Crystal record: Cd2Be2SSe3 (P3m1)

Cd2Be2SSe3 was built from Cd2Zn2SSe3 (P3m1; itself made from CdSe by substitution) by replacing Zn by Mg, then replacing Mg by Be.

Structure relaxed by HSE06 in our DFT code. Relaxed separately: r2SCAN (our DFT code), the machine-learned potential SevenNet-0 and LAK (VASP).

Computing times, on virtual CPUs of a shared AMD EPYC server
Method | k-points | One run
HSE06 (our DFT code) | 7×7×2 | 89 s on 2 CPUs
r2SCAN (our DFT code) | 7×7×2 | 42 s on 1 CPU
LAK (VASP) | 7×7×2 | not given
rMS-RPBEl (VASP) | 7×7×2 | not given
SevenNet-0 | n/a | under 1 s on 1 CPU
One run is the wall time to compute the 8-atom cell from scratch, at fixed geometry with those k-points, plus any analysis of its bands, orbitals and charges, which differs between methods.

The formation energy's elemental references include the S8 molecule.

The crystal is trigonal (P3m1). Its primitive cell in fractional coordinates:
a, b, c = 3.909, 3.909, 13.228 Å; α, β, γ = 90°, 90°, 120°
S 0 0 0.8993
Be 0.6667 0.3333 0.5217
Be 0 0 0.7429
Se 0 0 0.4695
Se 0.6667 0.3333 0.1767
Se 0.6667 0.3333 0.6895
Cd 0 0 0.2719
Cd 0.6667 0.3333 0.98

Property | HSE06 | r2SCAN | SevenNet-0 | LAK
Band gap (eV) | 2.10 | 1.62 | n/a | 1.84
Formation energy (eV/atom) | −0.761 | −0.779 | −0.635 | −0.769
Volume per atom (Å³) | 21.89 | 21.92 | 22.44 | 22.88
Bulk modulus (GPa) | n/a | n/a | 59 | n/a
Harmonic-mean electron mass (m_e) | n/a | 0.199 | n/a | 0.227
Harmonic-mean hole mass (m_e) | n/a | 0.44 | n/a | 0.49
Shear modulus (GPa) | n/a | n/a | 19 | n/a
Debye temperature from elasticity (K) | n/a | n/a | 238 | n/a
Highest TO phonon at Γ (cm⁻¹) | 601 | 597 | 578 | n/a

In HSE06 the gap is direct.

At 0 K, HSE06 finds no imaginary vibration at the zone centre.